Relaxed structures from a DFT study of interstitial Cu in ZrO2 (P21/c)

They can include metastable forms and reference structures, such as a clean host or a free molecule. Learned potentials proposed many of the starting structures, and made any amorphous part.

A periodic cell (CuO48Zr24, charge +1), relaxed in r2SCAN:
73
Lattice="6.0144 -5.2253 -5.2696 6.0144 5.2253 -5.2696 3.4302 0 10.5104" pbc="T T T"
O 8.533 0.868 -7.072
Zr 10.256 -0.211 -6.777
Zr 7.362 -2.819 -6.377
Zr 7.37 2.404 -6.365
O 9.098 -1.742 -6.057
O 10.955 1.266 -5.374
O 6.283 -1.253 -5.177
O 11.433 -1.26 -5.144
O 6.258 3.963 -5.138
O 8.136 1.75 -4.459
O 8.037 -3.393 -4.362
Zr 9.898 2.798 -4.196
Zr 9.865 -2.271 -4.119
Zr 6.942 0.242 -3.761
Zr 6.798 -5.02 -3.686
Zr 12.116 0.235 -3.737
O 8.69 -0.796 -3.454
O 5.366 1.342 -2.75
O 5.312 -3.875 -2.727
O 10.53 1.358 -2.748
O 5.886 -1.374 -2.579
O 11.006 -1.315 -2.512
O 5.819 3.88 -2.499
O 7.671 -4.394 -1.813
O 2.557 0.863 -1.784
O 7.671 0.874 -1.808
O 12.852 0.879 -1.824
Zr 4.33 -0.265 -1.637
Zr 9.423 -0.189 -1.514
Zr 14.574 -0.221 -1.543
Zr 6.533 -2.832 -1.111
Zr 6.506 2.395 -1.092
O 3.118 -1.755 -0.845
O 8.272 -1.756 -0.849
O 8.232 3.473 -0.83
O 4.875 1.231 -0.101
O 10.076 1.281 -0.119
O 5.487 -1.299 0.068
O 10.575 -1.26 0.107
Cu 3.328 0.366 0.706
O 7.275 -3.475 0.811
O 12.41 1.746 0.794
O 7.229 1.755 0.813
Zr 9.007 -2.392 1.093
Zr 8.988 2.826 1.104
Zr 6.101 0.199 1.54
Zr 11.23 0.226 1.513
O 2.573 -0.947 1.829
O 7.827 -0.861 1.794
O 12.962 -0.863 1.8
O 7.82 4.358 1.806
O 9.662 -3.877 2.515
O 9.647 1.35 2.506
O 4.482 1.376 2.522
O 4.958 -1.328 2.733
O 10.145 -1.346 2.73
O 10.143 3.885 2.739
O 6.819 0.867 3.444
Zr 8.572 -0.206 3.721
Zr 3.404 -0.224 3.776
Zr 5.646 -2.825 4.152
Zr 5.641 2.4 4.159
O 7.382 -1.74 4.412
O 7.374 3.478 4.432
O 9.215 -3.956 5.14
O 9.222 1.281 5.137
O 4.064 1.262 5.155
O 4.542 -1.268 5.379
O 6.383 1.744 6.08
Zr 8.138 -2.397 6.313
Zr 8.108 2.826 6.351
Zr 5.202 0.218 6.794
O 6.95 -0.874 7.026

A periodic cell (CuO48Zr24, charge +3), relaxed in r2SCAN:
73
Lattice="6.0144 -5.2253 -5.2696 6.0144 5.2253 -5.2696 3.4302 0 10.5104" pbc="T T T"
O 8.498 0.912 -7.059
Zr 10.177 -0.225 -6.749
O 9.035 -1.779 -6.076
O 10.911 1.265 -5.358
O 6.262 -1.273 -5.197
O 11.4 -1.279 -5.163
O 6.231 3.976 -5.139
O 8.117 -3.641 -4.483
O 8.138 1.771 -4.481
Zr 9.904 -2.392 -4.168
Zr 9.914 2.746 -4.164
Zr 6.996 0.219 -3.807
Zr 12.094 0.193 -3.741
Zr 6.626 -5.025 -3.599
O 8.674 -0.919 -3.496
O 5.396 1.342 -2.797
O 10.502 1.318 -2.752
O 5.227 -3.841 -2.678
O 5.931 -1.395 -2.606
O 10.994 -1.363 -2.535
O 5.764 3.876 -2.49
O 7.626 -4.392 -1.849
O 7.663 0.831 -1.848
O 12.82 0.861 -1.823
Zr 4.535 -0.207 -1.686
O 2.564 0.808 -1.655
Zr 9.41 -0.237 -1.536
Zr 14.532 -0.219 -1.548
Zr 6.516 -2.846 -1.08
Zr 6.534 2.398 -1.118
O 8.252 3.482 -0.916
O 8.243 -1.775 -0.839
O 3.042 -1.595 -0.805
O 4.93 1.243 -0.149
O 10.051 1.264 -0.139
Cu 2.57 -0.006 -0.01
O 5.418 -1.291 0.053
O 10.552 -1.271 0.094
O 7.246 -3.494 0.814
O 7.234 1.762 0.789
O 12.355 1.773 0.798
Zr 8.979 -2.396 1.086
Zr 8.976 2.824 1.069
Zr 6.072 0.212 1.502
Zr 11.192 0.228 1.49
O 2.58 -0.816 1.638
O 7.781 -0.87 1.78
O 12.943 -0.832 1.797
O 7.814 4.355 1.794
O 9.69 -3.88 2.529
O 4.46 1.332 2.492
O 9.607 1.357 2.49
O 4.898 -1.352 2.697
O 10.103 -1.323 2.707
O 10.129 3.887 2.731
O 6.773 0.861 3.433
Zr 3.405 -0.168 3.723
Zr 8.508 -0.201 3.696
Zr 5.609 -2.836 4.138
Zr 10.689 -2.752 4.121
Zr 10.699 2.384 4.121
Zr 5.613 2.396 4.155
O 7.345 -1.742 4.408
O 7.357 3.453 4.432
O 4.038 1.25 5.139
O 9.203 1.272 5.118
O 9.169 -3.941 5.175
O 4.535 -1.257 5.355
O 6.334 1.743 6.143
Zr 8.071 -2.388 6.305
Zr 8.055 2.821 6.342
Zr 5.17 0.163 6.772
O 6.965 -0.836 7.069

A periodic cell (CuO48Zr24, charge -1), relaxed in r2SCAN:
73
Lattice="6.0144 -5.2253 -5.2696 6.0144 5.2253 -5.2696 3.4302 0 10.5104" pbc="T T T"
O 8.449 0.842 -7.061
Zr 10.239 -0.21 -6.791
Zr 7.315 2.405 -6.38
O 9.081 -1.774 -6.113
O 10.87 1.256 -5.358
O 11.461 -1.265 -5.205
O 6.303 -1.24 -5.187
O 6.215 3.983 -5.172
O 8.357 -3.74 -4.685
O 8.052 1.772 -4.446
Zr 9.965 -2.439 -4.274
Zr 9.814 2.837 -4.161
Zr 4.731 -2.415 -4.131
Zr 12.076 0.25 -3.781
Zr 6.862 0.287 -3.752
Zr 6.883 -4.93 -3.677
Cu 7.464 -2.389 -3.519
O 8.683 -0.864 -3.544
O 10.482 1.338 -2.755
O 5.326 1.402 -2.783
O 5.087 -3.951 -2.693
O 10.988 -1.352 -2.574
O 5.656 -1.194 -2.476
O 5.798 3.892 -2.544
O 2.511 0.928 -1.961
O 7.676 0.856 -1.858
O 12.83 0.888 -1.869
O 7.595 -4.495 -1.72
Zr 9.425 -0.222 -1.564
Zr 14.561 -0.211 -1.573
Zr 4.159 -0.196 -1.513
Zr 6.432 -2.814 -1.187
Zr 6.515 2.404 -1.172
O 8.208 -1.727 -0.872
O 8.259 3.418 -0.856
O 3.017 -1.732 -0.808
O 4.988 1.276 -0.176
O 10.059 1.255 -0.144
O 5.348 -1.269 0.121
O 10.542 -1.27 0.059
O 7.223 -3.467 0.777
O 7.237 1.739 0.793
O 12.398 1.706 0.774
Zr 8.957 -2.405 1.034
Zr 8.96 2.827 1.074
Zr 6.07 0.192 1.49
Zr 11.198 0.223 1.499
O 2.613 -0.896 1.834
O 7.79 -0.881 1.777
O 12.882 -0.908 1.793
O 7.787 4.359 1.764
O 9.612 -3.892 2.443
O 4.495 1.325 2.468
O 9.603 1.345 2.478
O 4.98 -1.361 2.73
O 10.099 -1.362 2.686
O 10.107 3.882 2.709
O 6.811 0.86 3.411
Zr 3.369 -0.239 3.702
Zr 8.537 -0.229 3.699
Zr 10.775 -2.849 4.057
Zr 5.627 2.386 4.106
Zr 5.641 -2.834 4.153
O 7.379 -1.744 4.43
O 7.335 3.505 4.39
O 9.223 -3.933 5.08
O 4.037 1.272 5.085
O 9.17 1.275 5.108
O 4.526 -1.281 5.34
O 6.375 1.735 5.995
Zr 8.089 2.872 6.327
Zr 5.199 0.212 6.709
O 6.871 -0.897 7.039

A periodic cell (CuO48Zr24, atomic moments summing to 0.8 μB), relaxed in r2SCAN:
73
Lattice="6.0144 -5.2253 -5.2696 6.0144 5.2253 -5.2696 3.4302 0 10.5104" pbc="T T T"
O 8.468 0.849 -7.075
Zr 10.234 -0.215 -6.806
Zr 7.329 2.414 -6.402
O 9.081 -1.773 -6.109
O 10.872 1.245 -5.358
O 6.287 -1.254 -5.167
O 11.453 -1.266 -5.203
O 6.224 3.975 -5.175
O 8.265 -3.65 -4.591
O 8.066 1.79 -4.468
Zr 9.962 -2.421 -4.26
Zr 9.822 2.846 -4.174
Zr 12.065 0.232 -3.759
Zr 6.879 0.322 -3.787
Zr 6.871 -4.989 -3.702
Cu 7.422 -2.33 -3.454
O 8.685 -0.834 -3.541
O 10.477 1.345 -2.757
O 5.325 1.372 -2.789
O 5.158 -3.939 -2.714
O 10.979 -1.348 -2.568
O 5.771 -1.291 -2.535
O 5.799 3.878 -2.55
O 2.523 0.889 -1.902
O 7.667 0.866 -1.867
O 12.821 0.878 -1.853
O 7.611 -4.456 -1.765
Zr 4.218 -0.222 -1.555
Zr 9.407 -0.218 -1.557
Zr 14.552 -0.215 -1.573
Zr 6.509 2.4 -1.16
Zr 6.43 -2.857 -1.106
O 8.202 -1.742 -0.871
O 8.244 3.442 -0.855
O 3.049 -1.736 -0.837
O 4.951 1.269 -0.172
O 10.048 1.257 -0.147
O 5.371 -1.27 0.097
O 10.536 -1.272 0.063
O 7.225 -3.481 0.798
O 7.229 1.743 0.786
O 12.375 1.72 0.774
Zr 8.963 -2.404 1.044
Zr 8.958 2.83 1.071
Zr 6.069 0.2 1.491
Zr 11.186 0.217 1.494
O 2.612 -0.891 1.815
O 7.792 -0.877 1.773
O 12.893 -0.895 1.784
O 7.782 4.354 1.778
O 9.626 -3.892 2.455
O 4.49 1.334 2.47
O 9.607 1.345 2.475
O 4.971 -1.351 2.716
O 10.104 -1.361 2.696
O 10.111 3.886 2.702
O 6.808 0.861 3.412
Zr 3.374 -0.23 3.7
Zr 8.534 -0.226 3.695
Zr 10.783 -2.856 4.061
Zr 5.617 -2.834 4.136
Zr 5.621 2.385 4.113
O 7.366 -1.751 4.414
O 7.336 3.496 4.398
O 9.223 -3.938 5.096
O 4.037 1.267 5.096
O 9.18 1.282 5.097
O 4.53 -1.277 5.339
O 6.368 1.734 6.015
Zr 8.101 -2.421 6.337
Zr 8.08 2.859 6.32
Zr 5.192 0.21 6.725
O 6.909 -0.885 7.032

A periodic cell (CuO48Zr24, charge +2, atomic moments summing to 0.9 μB), relaxed in r2SCAN:
73
Lattice="6.0144 -5.2253 -5.2696 6.0144 5.2253 -5.2696 3.4302 0 10.5104" pbc="T T T"
O 8.528 0.893 -7.044
Zr 10.223 -0.217 -6.732
Zr 7.314 -2.771 -6.364
Zr 7.338 2.401 -6.369
O 9.076 -1.761 -6.056
O 10.944 1.272 -5.338
O 6.295 -1.257 -5.174
O 11.428 -1.272 -5.135
O 6.272 3.986 -5.114
O 8.161 1.779 -4.454
O 8.111 -3.551 -4.426
Zr 9.901 -2.381 -4.142
Zr 9.925 2.787 -4.147
Zr 7.015 0.234 -3.78
Zr 12.112 0.208 -3.72
Zr 6.708 -5.008 -3.578
O 8.711 -0.873 -3.468
O 5.419 1.354 -2.774
O 5.272 -3.834 -2.667
O 10.527 1.343 -2.732
O 5.949 -1.378 -2.578
O 11.018 -1.348 -2.511
O 5.804 3.888 -2.468
O 7.652 -4.383 -1.787
O 7.688 0.846 -1.814
O 12.844 0.865 -1.799
Zr 4.515 -0.203 -1.666
O 2.592 0.847 -1.718
Zr 9.439 -0.217 -1.514
Zr 14.569 -0.208 -1.527
Zr 6.536 -2.829 -1.057
Zr 6.551 2.406 -1.087
O 8.273 3.484 -0.86
O 8.274 -1.763 -0.822
O 3.108 -1.652 -0.813
O 4.947 1.252 -0.125
O 10.084 1.276 -0.115
Cu 2.611 0.013 0.017
O 5.457 -1.275 0.081
O 10.584 -1.26 0.114
O 7.266 -3.469 0.849
O 7.26 1.773 0.823
O 12.395 1.778 0.819
Zr 9.007 -2.385 1.108
Zr 9.008 2.84 1.098
Zr 6.098 0.225 1.526
Zr 11.229 0.235 1.513
O 2.624 -0.824 1.743
O 7.823 -0.848 1.797
O 12.977 -0.834 1.815
O 7.839 4.371 1.812
O 9.699 -3.869 2.544
O 4.492 1.345 2.518
O 9.65 1.366 2.511
O 4.956 -1.338 2.726
O 10.141 -1.323 2.731
O 10.159 3.899 2.752
O 6.814 0.871 3.453
Zr 3.425 -0.181 3.743
Zr 8.555 -0.191 3.719
Zr 5.645 -2.824 4.161
Zr 5.644 2.402 4.17
O 7.388 -1.74 4.419
O 7.391 3.47 4.446
O 9.242 1.288 5.134
O 9.198 -3.938 5.186
O 4.069 1.266 5.162
O 4.567 -1.249 5.378
O 6.381 1.755 6.125
Zr 8.118 -2.381 6.324
Zr 8.101 2.835 6.356
Zr 5.213 0.199 6.795
O 6.998 -0.83 7.057

A periodic cell (CuO96Zr48, charge +1), relaxed in r2SCAN:
145
Lattice="-4.2916 10.4506 -5.2504 -4.2916 -10.4506 -5.2504 -6.8758 0 10.5295" pbc="T T T"
Zr -7.824 0.212 -8.93
O -8.799 -1.341 -7.752
O -6.923 -4.353 -7.058
O -6.952 0.845 -7.055
Zr -10.381 -0.224 -6.745
Zr -8.112 -2.839 -6.349
Zr -8.109 2.398 -6.344
O -6.383 -1.743 -6.064
O -6.37 3.479 -6.076
O -4.544 -9.184 -5.354
O -4.54 -3.953 -5.368
O -9.683 1.263 -5.352
O -4.538 1.259 -5.365
O -4.531 6.499 -5.356
O -9.205 -1.275 -5.143
O -7.368 -3.487 -4.426
O -7.351 1.742 -4.433
O -7.369 6.962 -4.42
Zr -5.64 -7.608 -4.152
Zr -10.76 -2.428 -4.161
Zr -5.631 -2.402 -4.143
Zr -5.619 2.83 -4.145
Zr -5.646 8.046 -4.141
Zr -8.544 -5.021 -3.718
Zr -3.41 -4.993 -3.726
Zr -8.521 0.211 -3.741
Zr -3.39 0.214 -3.72
Zr -8.544 5.432 -3.716
Zr -3.383 5.444 -3.722
O -11.955 -0.89 -3.46
O -6.808 -6.097 -3.437
O -6.796 -0.867 -3.446
O -6.806 4.35 -3.442
O -5.013 -9.097 -2.715
O -10.116 -3.901 -2.728
O -4.975 -3.885 -2.734
O -10.105 1.323 -2.731
O -4.966 1.342 -2.733
O -4.963 6.566 -2.734
O -4.479 -6.572 -2.509
O -9.599 -1.383 -2.547
O -4.482 -1.349 -2.507
O -9.636 3.864 -2.493
O -4.481 3.878 -2.507
O -7.787 -4.38 -1.796
O -2.65 -4.351 -1.796
O -12.923 0.857 -1.759
O -7.798 0.855 -1.798
O -2.638 0.866 -1.803
O -7.796 6.082 -1.795
Zr -11.151 -0.276 -1.617
Zr -6.055 -5.457 -1.51
Zr -6.055 -0.224 -1.514
Zr -6.06 4.997 -1.521
Zr -8.952 -2.853 -1.093
Zr -3.83 -2.831 -1.094
Zr -8.966 2.384 -1.091
Zr -3.825 2.389 -1.095
Zr -8.981 7.61 -1.09
O -7.241 -6.98 -0.801
O -12.365 -1.761 -0.819
O -7.222 -1.762 -0.816
O -2.092 -1.751 -0.813
O -7.246 3.465 -0.817
O -2.091 3.485 -0.817
O -7.241 8.683 -0.817
O -10.541 -3.973 -0.095
O -5.396 -3.97 -0.102
O -10.597 1.228 -0.094
O -5.403 1.262 -0.104
O -10.552 6.489 -0.091
O -5.391 6.482 -0.113
O -10.068 -6.505 0.137
O -4.913 -6.508 0.126
O -10.007 -1.307 0.098
O -4.912 -1.273 0.127
O -4.925 3.947 0.122
O -10.056 3.959 0.14
Cu -12.144 0.36 0.722
O -8.225 -8.722 0.845
O -13.355 -3.498 0.83
O -8.209 -3.505 0.832
O -8.243 1.734 0.824
O -3.076 1.744 0.828
O -8.215 6.961 0.827
O -13.449 1.826 0.926
Zr -6.491 -7.634 1.115
Zr -11.605 -2.443 1.099
Zr -6.481 -2.41 1.112
Zr -6.494 2.82 1.115
Zr -11.631 2.957 1.16
Zr -9.393 -5.024 1.544
Zr -4.258 0.216 1.534
Zr -9.376 0.191 1.553
Zr -9.39 5.46 1.551
O -7.669 -6.113 1.834
O -12.913 -0.95 1.848
O -7.667 -0.887 1.828
O -2.519 -0.862 1.813
O -7.674 4.344 1.823
O -12.819 4.412 1.842
O -10.966 -3.889 2.529
O -5.827 -3.895 2.527
O -5.841 1.335 2.528
O -10.999 1.371 2.528
O -10.976 6.578 2.545
O -10.491 -6.581 2.77
O -5.346 -1.355 2.755
O -10.529 -1.341 2.753
O -10.497 3.906 2.773
O -5.346 3.868 2.752
O -10.494 9.108 2.771
O -8.649 -4.362 3.468
O -8.664 0.854 3.463
O -3.524 0.856 3.467
O -8.645 6.1 3.462
Zr -6.915 -5.445 3.742
Zr -6.918 4.994 3.742
Zr -12.071 -5.446 3.752
Zr -12.081 -0.226 3.794
Zr -6.914 -0.227 3.753
Zr -12.079 5.029 3.777
Zr -9.842 -8.051 4.171
Zr -9.833 -2.836 4.173
Zr -9.835 2.394 4.176
Zr -4.691 2.388 4.171
Zr -9.831 7.62 4.176
O -8.102 -6.966 4.479
O -8.106 -1.746 4.454
O -8.103 3.473 4.454
O -6.262 1.258 5.166
O -10.929 -6.489 5.389
O -10.932 -1.27 5.392
O -5.776 -1.272 5.39
O -10.926 3.959 5.397
O -10.94 9.183 5.406
O -9.094 -3.477 6.096
O -9.089 1.741 6.093
Zr -7.354 -2.397 6.379
Zr -7.352 2.825 6.379
Zr -5.122 0.214 6.803
O -8.53 -0.871 7.088
O -8.527 4.351 7.086
O -6.682 1.344 7.799
Zr -7.787 -0.228 9.01

A periodic cell (CuO96Zr48, charge +3), relaxed in r2SCAN:
145
Lattice="-4.2916 10.4506 -5.2504 -4.2916 -10.4506 -5.2504 -6.8758 0 10.5295" pbc="T T T"
Zr -7.977 0.219 -8.824
O -8.823 -1.329 -7.728
O -6.928 -4.346 -7.068
O -6.979 0.874 -7.079
Zr -10.431 -0.215 -6.702
Zr -8.106 -2.828 -6.342
Zr -8.129 2.436 -6.319
O -6.363 -1.728 -6.153
O -6.377 3.484 -6.063
O -4.531 -3.962 -5.369
O -4.536 1.272 -5.378
O -4.536 6.496 -5.363
O -4.559 -9.161 -5.31
O -9.682 1.268 -5.338
O -9.209 -1.269 -5.146
O -7.357 -3.462 -4.437
O -7.338 1.766 -4.433
O -7.379 6.969 -4.423
Zr -10.762 -2.437 -4.165
Zr -5.604 -2.402 -4.166
Zr -5.686 -7.587 -4.148
Zr -5.606 2.852 -4.14
Zr -5.68 8.041 -4.139
Zr -8.46 0.215 -3.782
Zr -8.547 -5.004 -3.721
Zr -3.393 -5.008 -3.721
Zr -3.388 0.218 -3.725
Zr -8.549 5.433 -3.709
Zr -3.385 5.449 -3.727
O -6.749 -0.847 -3.484
O -6.813 -6.066 -3.44
O -11.912 -0.873 -3.406
O -6.804 4.361 -3.438
O -10.068 1.329 -2.756
O -5.083 -9.052 -2.669
O -10.117 -3.89 -2.715
O -4.965 -3.88 -2.741
O -4.956 1.353 -2.736
O -4.959 6.586 -2.734
O -9.516 -1.4 -2.565
O -4.483 -6.561 -2.517
O -4.463 -1.348 -2.515
O -9.641 3.864 -2.498
O -4.472 3.897 -2.512
O -7.787 -4.385 -1.792
O -2.634 -4.363 -1.817
O -7.8 0.833 -1.8
O -2.633 0.882 -1.799
O -7.796 6.089 -1.794
Zr -10.913 -0.219 -1.66
O -12.889 0.802 -1.622
Zr -6.053 -5.447 -1.511
Zr -6.038 -0.22 -1.519
Zr -6.052 5.017 -1.523
Zr -8.914 -2.864 -1.084
Zr -3.83 -2.836 -1.108
Zr -8.92 2.409 -1.094
Zr -3.839 2.401 -1.097
Zr -8.994 7.598 -1.093
O -7.244 -6.989 -0.795
O -7.208 -1.761 -0.822
O -2.081 -1.759 -0.821
O -12.426 -1.583 -0.762
O -7.222 3.482 -0.808
O -2.095 3.494 -0.817
O -7.262 8.684 -0.801
O -5.396 -3.964 -0.105
O -10.556 -3.941 -0.088
O -10.529 1.245 -0.122
O -5.408 1.267 -0.104
O -10.556 6.485 -0.085
O -5.394 6.496 -0.104
Cu -12.879 0.001 0.024
O -10.07 -6.489 0.137
O -4.915 -6.497 0.122
O -10.04 -1.289 0.078
O -4.901 -1.268 0.123
O -10.063 3.956 0.131
O -4.912 3.963 0.123
O -13.353 -3.451 0.83
O -8.212 -3.494 0.835
O -13.339 1.584 0.809
O -8.226 1.758 0.839
O -3.101 1.761 0.84
O -8.222 6.967 0.831
O -8.238 -8.722 0.922
Zr -6.494 -7.623 1.11
Zr -11.569 -2.485 1.129
Zr -6.469 -2.402 1.115
Zr -6.478 2.836 1.127
Zr -11.572 2.862 1.124
Zr -9.379 -5.021 1.548
Zr -9.376 0.214 1.531
Zr -4.271 0.219 1.537
Zr -9.392 5.461 1.547
O -12.876 -0.801 1.669
O -7.67 -6.103 1.835
O -7.675 -0.882 1.817
O -2.509 -0.833 1.817
O -12.85 4.279 1.832
O -7.674 4.363 1.835
O -10.965 -3.892 2.539
O -5.837 -3.898 2.53
O -10.99 1.346 2.513
O -5.846 1.348 2.534
O -10.992 6.563 2.544
O -10.568 -1.348 2.724
O -10.51 -6.559 2.758
O -5.353 -1.354 2.754
O -10.485 3.889 2.753
O -5.344 3.879 2.76
O -10.485 9.105 2.784
O -8.657 -4.368 3.475
O -3.56 0.847 3.503
O -8.67 0.854 3.457
O -8.626 6.173 3.466
Zr -12.096 -5.43 3.749
Zr -6.923 -5.448 3.745
Zr -6.92 -0.218 3.743
Zr -6.915 5.008 3.74
Zr -12.062 -0.163 3.759
Zr -12.084 4.99 3.751
Zr -9.905 -7.966 4.168
Zr -9.831 -2.828 4.177
Zr -9.82 2.4 4.171
Zr -4.706 2.402 4.184
Zr -9.904 7.591 4.173
O -8.122 -6.999 4.467
O -8.104 -1.745 4.455
O -8.097 3.484 4.452
O -6.262 1.255 5.178
O -10.919 -6.509 5.385
O -10.923 -1.255 5.37
O -5.773 -1.272 5.396
O -10.92 3.966 5.383
O -10.946 9.206 5.418
O -9.088 -3.485 6.096
O -9.081 1.745 6.093
Zr -7.365 -2.4 6.377
Zr -7.354 2.828 6.371
Zr -5.122 0.162 6.789
O -8.515 -0.854 7.091
O -8.528 4.367 7.073
O -6.616 1.348 7.824
Zr -7.808 -0.214 9.017

A periodic cell (CuO96Zr48, charge -1), relaxed in r2SCAN:
145
Lattice="-4.2916 10.4506 -5.2504 -4.2916 -10.4506 -5.2504 -6.8758 0 10.5295" pbc="T T T"
Zr -7.713 0.288 -8.888
Cu -7.13 2.827 -8.712
O -8.807 -1.362 -7.745
O -6.943 -4.372 -7.047
O -7.01 0.726 -6.926
Zr -10.377 -0.227 -6.736
Zr -8.164 2.413 -6.39
Zr -8.117 -2.832 -6.349
O -6.364 -1.795 -6.066
O -6.387 3.504 -6.077
O -4.505 -9.156 -5.384
O -4.541 1.276 -5.371
O -4.546 6.492 -5.367
O -4.552 -3.948 -5.35
O -9.737 1.257 -5.318
O -9.21 -1.278 -5.118
O -7.383 -3.47 -4.415
O -7.374 1.76 -4.423
O -7.36 6.957 -4.437
Zr -5.647 2.827 -4.157
Zr -5.573 -7.636 -4.093
Zr -10.789 -2.399 -4.135
Zr -5.652 -2.374 -4.139
Zr -5.631 8.076 -4.139
Zr -8.549 -5.01 -3.719
Zr -3.442 -4.932 -3.711
Zr -8.553 0.241 -3.736
Zr -3.398 0.229 -3.724
Zr -8.549 5.443 -3.723
Zr -3.399 5.442 -3.723
O -6.854 -6.093 -3.431
O -11.97 -0.881 -3.433
O -6.815 -0.852 -3.442
O -6.813 4.36 -3.441
O -5.213 -9.18 -2.656
O -10.151 -3.872 -2.724
O -4.992 -3.821 -2.717
O -10.121 1.349 -2.723
O -4.965 1.353 -2.736
O -4.971 6.564 -2.74
O -9.653 -1.328 -2.49
O -4.48 -1.318 -2.5
O -9.646 3.885 -2.503
O -4.481 3.88 -2.509
O -4.634 -6.416 -2.448
O -12.916 0.9 -1.89
O -7.844 -4.326 -1.798
O -2.636 -4.341 -1.819
O -7.782 0.876 -1.809
O -2.631 0.884 -1.808
O -7.803 6.084 -1.794
Zr -6.135 -5.416 -1.473
Zr -11.228 -0.212 -1.512
Zr -6.054 -0.211 -1.517
Zr -6.05 5.01 -1.524
Zr -9.002 -2.81 -1.084
Zr -3.829 -2.818 -1.086
Zr -8.939 2.4 -1.123
Zr -3.804 2.4 -1.077
Zr -8.986 7.61 -1.09
O -7.28 -6.97 -0.797
O -12.417 -1.717 -0.785
O -7.257 -1.728 -0.806
O -2.106 -1.726 -0.813
O -7.225 3.484 -0.815
O -2.063 3.479 -0.794
O -7.269 8.676 -0.792
O -10.565 -3.947 -0.092
O -5.408 -3.935 -0.093
O -10.476 1.274 -0.129
O -5.4 1.275 -0.11
O -10.569 6.494 -0.093
O -5.407 6.493 -0.112
O -10.085 -6.483 0.129
O -4.955 -6.481 0.145
O -10.088 -1.259 0.141
O -4.925 -1.262 0.123
O -10.021 3.972 0.105
O -4.913 3.961 0.117
O -13.117 1.504 0.627
O -8.245 -8.702 0.819
O -13.39 -3.482 0.848
O -8.235 -3.475 0.836
O -3.062 1.724 0.827
O -8.217 1.755 0.836
O -8.238 6.965 0.839
Zr -11.512 2.796 1.041
Zr -6.5 -7.625 1.115
Zr -11.667 -2.374 1.141
Zr -6.493 -2.393 1.11
Zr -6.487 2.84 1.113
Zr -9.42 -4.998 1.543
Zr -9.393 0.214 1.542
Zr -4.251 0.227 1.537
Zr -9.41 5.459 1.549
O -7.686 -6.084 1.818
O -7.676 -0.868 1.82
O -2.565 -0.911 1.833
O -12.802 4.368 1.78
O -7.682 4.364 1.822
O -12.843 -0.894 1.88
O -10.996 -3.879 2.541
O -5.838 -3.886 2.522
O -10.971 1.339 2.523
O -5.852 1.348 2.513
O -10.995 6.579 2.536
O -5.367 -1.358 2.749
O -10.491 3.881 2.75
O -10.498 -6.574 2.752
O -10.486 -1.348 2.763
O -5.366 3.887 2.753
O -10.5 9.116 2.761
O -8.667 -4.346 3.466
O -3.576 0.824 3.487
O -8.654 0.873 3.464
O -8.67 6.11 3.471
Zr -6.928 -5.433 3.732
Zr -6.923 -0.22 3.739
Zr -6.932 5.02 3.744
Zr -12.079 -5.45 3.765
Zr -12.096 -0.233 3.761
Zr -12.066 5.01 3.758
Zr -9.817 -8.083 4.12
Zr -9.85 -2.822 4.172
Zr -9.846 2.392 4.168
Zr -4.701 2.391 4.153
Zr -9.856 7.641 4.188
O -8.082 -6.968 4.434
O -8.114 -1.737 4.452
O -8.115 3.49 4.45
O -6.279 1.27 5.146
O -10.875 -6.463 5.384
O -10.936 -1.259 5.398
O -5.789 -1.274 5.373
O -10.931 3.962 5.385
O -10.956 9.2 5.394
O -9.103 -3.455 6.1
O -9.09 1.748 6.089
Zr -7.36 -2.384 6.375
Zr -7.359 2.838 6.369
Zr -5.118 0.217 6.76
O -8.535 -0.86 7.086
O -8.539 4.353 7.089
O -6.688 1.341 7.77
Zr -7.778 -0.211 9.021
